MoIrPt8 (P4/m)

This crystal was modelled from IrNi4 (I4/m) by replacing Ni by Pt, then replacing 50% of the Ir by Mo in an ordered pattern.

The geometry is from r2SCAN (our DFT code, 500 eV cutoff) under symmetry constraints. Values from the hybrid HSE06 (our DFT code), PBEsol (our DFT code) and the machine-learned potential MACE-MPA-0 follow a separate relaxation.

Computing times, on virtual CPUs of a shared Intel Xeon server
Method | k-points | One run
r2SCAN (our DFT code) | 9×6×6 | 4.9 min on 2 CPUs
PBEsol (our DFT code) | 9×6×6 | 2.7 min on 1 CPU
r2SCAN+SOC (our DFT code) | 9×6×6 | 5.4 min on 2 CPUs
MS-B86bl (VASP) | 9×6×6 | not given
HSE06 (our DFT code) | 9×6×6 | 2.3 min on 12 CPUs
MACE-MPA-0 | n/a | under 1 s on 1 CPU
PBEsol+DMFT (w2dynamics) | 10×6×6 | not given
One run is the wall time to compute the 10-atom cell from scratch, at fixed geometry with those k-points, plus any analysis of its bands, orbitals and charges, which differs between methods. DMFT's k-points and times are for primitive cells, which can have fewer atoms, and one run covers its bands and all the iterations of its loop.

HSE06 tends to make a metal's bands too wide and its moments too large, so a GGA is often nearer to measurement. The density of states is a broadened average over interpolated bands, and can be 20% or more from the value at the Fermi level itself.

Formation energy (eV/atom): r2SCAN gives −0.145, HSE06 gives −0.172, PBEsol gives −0.148, MACE-MPA-0 gives −0.129
Volume per atom (Å³): r2SCAN gives 15.12, HSE06 gives 14.93, PBEsol gives 14.88, MACE-MPA-0 gives 15.39
Bulk modulus (GPa): PBEsol gives 302, MACE-MPA-0 gives 275
Density of states within 0.4 eV of E_F (states/eV per atom): r2SCAN gives 0.91, HSE06 gives 0.64, PBEsol gives 0.96
Shear modulus (GPa): PBEsol gives 122, MACE-MPA-0 gives 91
Debye temperature from elasticity (K): PBEsol gives 329, MACE-MPA-0 gives 288

It has no band gap in r2SCAN, and the states at the Fermi level are mainly Pt d. It has none in HSE06 either. Dynamical mean-field theory (PBEsol+DMFT in w2dynamics; U = 3.2 eV and J = 0.53 eV on Mo d) describes the paramagnet at 600 K. Such results depend on U and J. The paramagnet is a Fermi liquid. It has a mass enhancement of 1.0 and no large unscreened d moment.

At 0 K, r2SCAN finds no imaginary vibration at the zone centre. Its r2SCAN energy of mixing from IrPt4 and MoPt4 in the I4/m structure is −30 meV/atom.

The crystal is tetragonal, P4/m (No. 83), with a = 6.215 Å, c = 3.914 Å. Its sites are Pt 4j (0.390, 0.204, 0), 4k (0.095, 0.296, 1/2); Mo 1a (0, 0, 0); Ir 1d (1/2, 1/2, 1/2).